Computed properties of Cu2CoSnS4 (C2)

This crystal was derived from Cu2CoSnSe4 (I-4) by replacing Se by S.

How was it computed?
The geometry is from PBE (VASP, 500 eV cutoff) under symmetry constraints. Values from the machine-learned potential PET-OMat-S follow a separate relaxation.

Computing times, on virtual CPUs of a shared server
Method | k-points | Work | Runs | Total CPU time
PBE (VASP) | 4×4×4 or 5×5×4 | 4 cells of 16 atoms, relaxed | 26 | 15 h
PET-OMat-S | n/a | 4 cells of 16 atoms, relaxed, some with phonons and elastic constants | 199 | 1.1 min
This crystal was computed as one of a series. A total includes any relaxation, mostly from another method's geometry, and further runs for band edges, spin states, other properties or references, whose cells and meshes can differ.

The relaxed crystal lies within 0.1 Å of the higher symmetry I-4. In a test of crystals so near a higher symmetry, about one in twenty had stopped over 1 meV per atom short of its minimum. The formation energy's elemental references include the S8 molecule. Bulk Cu2CoSnS4 was computed with one antiparallel order, which can lower its symmetry. At its relaxed geometry under PBE, the parallel order ends about 30 meV per magnetic atom higher, and no other order was tried.

Where are the atoms?
Monoclinic, C2 (No. 5), with a = 7.632 Å, b = 10.829 Å, c = 5.391 Å, β = 134.9°
Co 2a (0, 0.5005, 0)
Cu 2a (0, 0.9993, 0), 2b (0, 0.7497, 1/2)
S 4c (0.267, 0.1165, 0.507), 4c (0.259, 0.3837, 0.028)
Sn 2b (0, 0.2500, 1/2)

Co has 4 S at 2.26 Å; Cu has 4 S at 2.31 to 2.32 Å; Sn has 4 S at 2.48 Å.

What does the calculation predict?
Band gap (eV): PBE gives 0.19
Formation energy (eV/atom): PBE gives −0.323, PET-OMat-S gives −0.328
Volume per atom (Å³): PBE gives 19.72, PET-OMat-S gives 19.76
Bulk modulus (GPa): PET-OMat-S gives 73

The PBE gap is so narrow that the bands may be crossed or inverted. Local-orbital LDA in the program CP2K has no result, as it failed a test of convergence.

What has been measured?
A sample of this composition has been made, with a cell that fits I-42m (Parashchuk et al., 2023).

What is known of its stability?
At 0 K, PET-OMat-S finds no imaginary vibration in a supercell of 64 atoms.